Relaxed structures: Sr2OsH6

In Sr2OsH6, every Sr atom was replaced by Mg, Ca or Ba. Each began in the structure of Sr2OsH6, and the atoms and the lattice relaxed within its symmetry.

Ba2OsH6 (Fm-3m), relaxed in PBEsol (VASP):
{"group": "Fm-3m", "cell": {"a": 8.0}, "sites": [["Ba", "8c", 0.25, 0.25, 0.25], ["H", "24e", 0, 0, 0.2168], ["Os", "4a", 0, 0, 0]]}

Ca2OsH6 (Fm-3m), held on the lattice of Sr2OsH6, relaxed in PBEsol (VASP):
{"group": "Fm-3m", "cell": {"a": 7.553}, "sites": [["Ca", "8c", 0.25, 0.25, 0.25], ["H", "24e", 0, 0, 0.229], ["Os", "4a", 0, 0, 0]]}
